Relaxed structures: Hf2AuAl

Superlattices of Hf2AuAl and Hf2AuIn were built with (001) interfaces. Each has n planes of Al and then n of In, and n was varied. Each stands free: its atoms and lattice relaxed, so the two kinds of layer share one in-plane lattice. The two pure crystals are given unstrained, in the same structure.

Hf2AuAl (I4/mmm), relaxed in SOGGA (VASP):
{"group": "I4/mmm", "cell": {"a": 4.19, "c": 8.261}, "sites": [["Al", "2a", 0, 0, 0], ["Au", "2b", 0, 0, 0.5], ["Hf", "4d", 0, 0.5, 0.25]]}

Hf4Au2AlIn (P4/mmm), 1 + 1 superlattice, relaxed in PBEsol (VASP):
{"group": "P4/mmm", "cell": {"a": 4.254, "c": 8.344}, "sites": [["Al", "1d", 0.5, 0.5, 0.5], ["Au", "1b", 0, 0, 0.5], ["Au", "1c", 0.5, 0.5, 0], ["Hf", "4i", 0, 0.5, 0.2576], ["In", "1a", 0, 0, 0]]}

Hf4Au2AlIn (P4/mmm), 1 + 1 superlattice, relaxed in SOGGA (VASP):
{"group": "P4/mmm", "cell": {"a": 4.245, "c": 8.318}, "sites": [["Al", "1d", 0.5, 0.5, 0.5], ["Au", "1b", 0, 0, 0.5], ["Au", "1c", 0.5, 0.5, 0], ["Hf", "4i", 0, 0.5, 0.2575], ["In", "1a", 0, 0, 0]]}

Hf4Au2AlIn (P4/nmm), 2 + 2 superlattice, relaxed in PBEsol (VASP):
{"group": "P4/nmm", "origin": 2, "cell": {"a": 4.241, "c": 16.781}, "sites": [["Al", "2c", 0.25, 0.25, 0.1218], ["Au", "2c", 0.25, 0.25, 0.3732], ["Au", "2c", 0.25, 0.25, 0.8776], ["Hf", "2a", 0.25, 0.75, 0], ["Hf", "2b", 0.25, 0.75, 0.5], ["Hf", "4f", 0.25, 0.75, 0.2427], ["In", "2c", 0.25, 0.25, 0.6286]]}

Hf4Au2AlIn (P4/nmm), 2 + 2 superlattice, relaxed in SOGGA (VASP):
{"group": "P4/nmm", "origin": 2, "cell": {"a": 4.231, "c": 16.732}, "sites": [["Al", "2c", 0.25, 0.25, 0.1218], ["Au", "2c", 0.25, 0.25, 0.3732], ["Au", "2c", 0.25, 0.25, 0.8776], ["Hf", "2a", 0.25, 0.75, 0], ["Hf", "2b", 0.25, 0.75, 0.5], ["Hf", "4f", 0.25, 0.75, 0.2427], ["In", "2c", 0.25, 0.25, 0.6285]]}

Hf2AuIn (I4/mmm), relaxed in PBEsol (VASP):
{"group": "I4/mmm", "cell": {"a": 4.297, "c": 8.444}, "sites": [["Au", "2b", 0, 0, 0.5], ["Hf", "4d", 0, 0.5, 0.25], ["In", "2a", 0, 0, 0]]}

Hf2AuIn (I4/mmm), relaxed in SOGGA (VASP):
{"group": "I4/mmm", "cell": {"a": 4.287, "c": 8.414}, "sites": [["Au", "2b", 0, 0, 0.5], ["Hf", "4d", 0, 0.5, 0.25], ["In", "2a", 0, 0, 0]]}
